Relaxed structures: YAgSeTe

In YAgSeTe, a fraction x of the Se atoms was replaced by S. Every composition used one cell of 16 atoms with 4 of these sites, and the atoms and the lattice relaxed.

YAgSeTe (C2/m), relaxed in r2SCAN (VASP):
{"group": "C2/m", "cell": {"a": 7.968, "b": 4.606, "c": 12.197, "beta": 102.56}, "sites": [["Ag", "4i", 0.1891, 0, 0.5665], ["Se", "4i", 0.1967, 0.5, 0.0895], ["Te", "4i", 0.1095, 0, 0.3287], ["Y", "4i", 0.1124, 0.5, 0.8374]]}

Y4Ag4Se3STe4 (Cm), relaxed in PBEsol (VASP):
{"group": "Cm", "cell": {"a": 23.373, "b": 4.525, "c": 7.839, "beta": 96.41}, "sites": [["Ag", "2a", 0.2139, 0.5, 0.9042], ["Ag", "2a", 0.2171, 0, 0.4062], ["Ag", "2a", 0.2848, 0, 0.0985], ["Ag", "2a", 0.2852, 0.5, 0.5908], ["S", "2a", 0.4551, 0, 0.153], ["Se", "2a", 0.0436, 0, 0.3481], ["Se", "2a", 0.0437, 0.5, 0.8478], ["Se", "2a", 0.4553, 0.5, 0.6505], ["Te", "2a", 0.1642, 0, 0.057], ["Te", "2a", 0.1645, 0.5, 0.5529], ["Te", "2a", 0.3348, 0.5, 0.9441], ["Te", "2a", 0.3373, 0, 0.4457], ["Y", "2a", 0.0791, 0.5, 0.1923], ["Y", "2a", 0.0826, 0, 0.6951], ["Y", "2a", 0.4192, 0, 0.8168], ["Y", "2a", 0.4197, 0.5, 0.2968]]}

Y2Ag2SeSTe2 (Cm), relaxed in r2SCAN (VASP):
{"group": "Cm", "cell": {"a": 7.887, "b": 4.558, "c": 12.102, "beta": 102.54}, "sites": [["Ag", "2a", 0.1891, 0, 0.567], ["Ag", "2a", 0.3116, 0.5, 0.4352], ["S", "2a", 0.3028, 0, 0.9088], ["Se", "2a", 0.1958, 0.5, 0.087], ["Te", "2a", 0.1089, 0, 0.3266], ["Te", "2a", 0.3916, 0.5, 0.6748], ["Y", "2a", 0.1144, 0.5, 0.8435], ["Y", "2a", 0.3858, 0, 0.1572]]}

Y4Ag4SeS3Te4 (Cm), relaxed in PBEsol (VASP):
{"group": "Cm", "cell": {"a": 23.166, "b": 4.481, "c": 7.766, "beta": 96.4}, "sites": [["Ag", "2a", 0.2159, 0, 0.4087], ["Ag", "2a", 0.216, 0.5, 0.9022], ["Ag", "2a", 0.2834, 0.5, 0.5943], ["Ag", "2a", 0.2857, 0, 0.0955], ["S", "2a", 0.0438, 0.5, 0.846], ["S", "2a", 0.4553, 0, 0.1506], ["S", "2a", 0.4555, 0.5, 0.6527], ["Se", "2a", 0.0441, 0, 0.35], ["Te", "2a", 0.1619, 0.5, 0.5539], ["Te", "2a", 0.1637, 0, 0.0555], ["Te", "2a", 0.3376, 0, 0.4473], ["Te", "2a", 0.3377, 0.5, 0.9442], ["Y", "2a", 0.0771, 0, 0.7021], ["Y", "2a", 0.0773, 0.5, 0.1822], ["Y", "2a", 0.421, 0.5, 0.3063], ["Y", "2a", 0.4242, 0, 0.8085]]}

YAgSTe (C2/m), relaxed in r2SCAN (VASP):
{"group": "C2/m", "cell": {"a": 7.812, "b": 4.514, "c": 11.974, "beta": 102.56}, "sites": [["Ag", "4i", 0.1887, 0, 0.5658], ["S", "4i", 0.1962, 0.5, 0.0884], ["Te", "4i", 0.1076, 0, 0.3227], ["Y", "4i", 0.1166, 0.5, 0.8498]]}
